Relaxed structures: MnIn2TiO6

A uniaxial stress strained MnIn2TiO6 along [11-20]. Positive strain is tensile. The atoms and the rest of the lattice relaxed, so that the only stress is the imposed one.

MnIn2TiO6 (P-6m2), -1% uniaxial strain along [11-20], spin-polarized, relaxed in LDA (VASP):
{"group": "Amm2", "cell": {"a": 11.95, "b": 3.284, "c": 5.771}, "sites": [["In", "4c", 0.2424, 0, 0.6663], ["Mn", "2a", 0, 0, 0.3339], ["O", "2a", 0, 0, 0.6632], ["O", "2b", 0.5, 0, 0.669], ["O", "4c", 0.1602, 0, 0.3342], ["O", "4c", 0.3347, 0, 0.9993], ["Ti", "2b", 0.5, 0, 0.001]]}

MnIn2TiO6 (P-6m2), -2% uniaxial strain along [11-20], spin-polarized, relaxed in LDA (VASP):
{"group": "Amm2", "cell": {"a": 11.981, "b": 3.251, "c": 5.798}, "sites": [["In", "4c", 0.2425, 0, 0.6659], ["Mn", "2a", 0, 0, 0.3338], ["O", "2a", 0, 0, 0.6598], ["O", "2b", 0.5, 0, 0.6715], ["O", "4c", 0.1599, 0, 0.3352], ["O", "4c", 0.335, 0, 0.9985], ["Ti", "2b", 0.5, 0, 0.0023]]}

MnIn2TiO6 (P-6m2), -3% uniaxial strain along [11-20], spin-polarized, relaxed in LDA (VASP):
{"group": "Amm2", "cell": {"a": 12.009, "b": 3.217, "c": 5.83}, "sites": [["In", "4c", 0.2426, 0, 0.6655], ["Mn", "2a", 0, 0, 0.3351], ["O", "2a", 0, 0, 0.6565], ["O", "2b", 0.5, 0, 0.6738], ["O", "4c", 0.1597, 0, 0.3361], ["O", "4c", 0.3352, 0, 0.9974], ["Ti", "2b", 0.5, 0, 0.0033]]}

MnIn2TiO6 (P-6m2), -3% uniaxial strain along [11-20], other dimensions held, spin-polarized, relaxed in LDA (VASP):
{"group": "Amm2", "cell": {"a": 11.92, "b": 3.217, "c": 5.745}, "sites": [["In", "4c", 0.2427, 0, 0.6659], ["Mn", "2a", 0, 0, 0.3335], ["O", "2a", 0, 0, 0.6617], ["O", "2b", 0.5, 0, 0.6713], ["O", "4c", 0.1597, 0, 0.3355], ["O", "4c", 0.335, 0, 0.998], ["Ti", "2b", 0.5, 0, 0.0015]]}
